Relaxed structures: Ta3Nb3Ga2

A uniaxial stress strained Ta3Nb3Ga2 along [100]. Positive strain is tensile. The atoms and the rest of the lattice relaxed, so that the only stress is the imposed one.

Ta3Nb3Ga2 (Pmm2), -1% uniaxial strain along [100], relaxed in PBEsol (VASP):
{"group": "Pmm2", "cell": {"a": 5.017, "b": 5.195, "c": 5.144}, "sites": [["Ga", "1a", 0, 0, 0.0011], ["Ga", "1d", 0.5, 0.5, 0.4985], ["Nb", "1c", 0.5, 0, 0.2553], ["Nb", "2f", 0.2475, 0.5, 0.9987], ["Ta", "1c", 0.5, 0, 0.7448], ["Ta", "2g", 0, 0.2474, 0.5014]]}

Ta3Nb3Ga2 (Pmm2), -2% uniaxial strain along [100], relaxed in PBEsol (VASP):
{"group": "Pmm2", "cell": {"a": 4.967, "b": 5.208, "c": 5.161}, "sites": [["Ga", "1a", 0, 0, 0.0009], ["Ga", "1d", 0.5, 0.5, 0.4985], ["Nb", "1c", 0.5, 0, 0.2565], ["Nb", "2f", 0.2479, 0.5, 0.9988], ["Ta", "1c", 0.5, 0, 0.7438], ["Ta", "2g", 0, 0.2466, 0.5013]]}

Ta3Nb3Ga2 (Pmm2), -3% uniaxial strain along [100], relaxed in PBEsol (VASP):
{"group": "Pmm2", "cell": {"a": 4.916, "b": 5.221, "c": 5.176}, "sites": [["Ga", "1a", 0, 0, 0.0007], ["Ga", "1d", 0.5, 0.5, 0.4986], ["Nb", "1c", 0.5, 0, 0.2574], ["Nb", "2f", 0.2482, 0.5, 0.9988], ["Ta", "1c", 0.5, 0, 0.7433], ["Ta", "2g", 0, 0.2459, 0.5012]]}

Ta3Nb3Ga2 (Pmm2), -3% uniaxial strain along [100], other dimensions held, relaxed in PBEsol (VASP):
{"group": "Pmm2", "cell": {"a": 4.916, "b": 5.182, "c": 5.126}, "sites": [["Ga", "1a", 0, 0, 0.0008], ["Ga", "1d", 0.5, 0.5, 0.4986], ["Nb", "1c", 0.5, 0, 0.2567], ["Nb", "2f", 0.2477, 0.5, 0.9989], ["Ta", "1c", 0.5, 0, 0.7439], ["Ta", "2g", 0, 0.2465, 0.5012]]}
